Relaxed structures: ZnN2O6

A uniaxial stress strained ZnN2O6 along [110]. Positive strain is tensile. Indices refer to the conventional cell of the ordered crystal (Pa-3). The atoms and the rest of the lattice relaxed, so that the only stress is the imposed one.

ZnN2O6 (Pa-3), relaxed in PBEsol (VASP):
{"group": "Pa-3", "cell": {"a": 7.495}, "sites": [["N", "8c", 0.1767, 0.1767, 0.1767], ["O", "24d", 0.0553, 0.2074, 0.6828], ["Zn", "4b", 0, 0, 0.5]]}

ZnN2O6 (Pa-3), -0.8% uniaxial strain along [110], relaxed in PBEsol (VASP):
{"group": "P2_1/c", "cell": {"a": 7.458, "b": 7.548, "c": 7.461, "beta": 90.38}, "sites": [["N", "4e", 0.1767, 0.6767, 0.6767], ["N", "4e", 0.3234, 0.1777, 0.6761], ["O", "4e", 0.0572, 0.7061, 0.1847], ["O", "4e", 0.1822, 0.5549, 0.792], ["O", "4e", 0.2065, 0.184, 0.5538], ["O", "4e", 0.2917, 0.6816, 0.5541], ["O", "4e", 0.3178, 0.0562, 0.7915], ["O", "4e", 0.4447, 0.2067, 0.1836], ["Zn", "2b", 0.5, 0, 0], ["Zn", "2c", 0, 0, 0.5]]}

ZnN2O6 (Pa-3), -1.6% uniaxial strain along [110], relaxed in PBEsol (VASP):
{"group": "P2_1/c", "cell": {"a": 7.425, "b": 7.601, "c": 7.424, "beta": 90.77}, "sites": [["N", "4e", 0.1768, 0.1766, 0.1766], ["N", "4e", 0.3235, 0.6787, 0.1754], ["O", "4e", 0.0591, 0.205, 0.6865], ["O", "4e", 0.1816, 0.0545, 0.2913], ["O", "4e", 0.2056, 0.6851, 0.0522], ["O", "4e", 0.2909, 0.1805, 0.0528], ["O", "4e", 0.3185, 0.5569, 0.2902], ["O", "4e", 0.4447, 0.7062, 0.6844], ["Zn", "2b", 0.5, 0, 0], ["Zn", "2c", 0, 0, 0.5]]}

ZnN2O6 (Pa-3), -2.4% uniaxial strain along [110], relaxed in PBEsol (VASP):
{"group": "P2_1/c", "cell": {"a": 7.385, "b": 7.644, "c": 7.4, "beta": 91.2}, "sites": [["N", "4e", 0.1767, 0.6765, 0.6768], ["N", "4e", 0.3236, 0.18, 0.6748], ["O", "4e", 0.0611, 0.7037, 0.1885], ["O", "4e", 0.181, 0.5541, 0.7909], ["O", "4e", 0.2046, 0.1866, 0.5507], ["O", "4e", 0.2896, 0.679, 0.5516], ["O", "4e", 0.3188, 0.0581, 0.7891], ["O", "4e", 0.4452, 0.2054, 0.1851], ["Zn", "2b", 0.5, 0, 0], ["Zn", "2c", 0, 0, 0.5]]}

ZnN2O6 (Pa-3), -2.4% uniaxial strain along [110], other dimensions held, relaxed in PBEsol (VASP):
{"group": "P2_1/c", "cell": {"a": 7.405, "b": 7.495, "c": 7.405, "beta": 91.39}, "sites": [["N", "4e", 0.1776, 0.1759, 0.1784], ["N", "4e", 0.3228, 0.6802, 0.1759], ["O", "4e", 0.0592, 0.2046, 0.6889], ["O", "4e", 0.1848, 0.0525, 0.2937], ["O", "4e", 0.2034, 0.6901, 0.0526], ["O", "4e", 0.2897, 0.1805, 0.0536], ["O", "4e", 0.3155, 0.5573, 0.2911], ["O", "4e", 0.448, 0.7067, 0.6846], ["Zn", "2b", 0.5, 0, 0], ["Zn", "2c", 0, 0, 0.5]]}
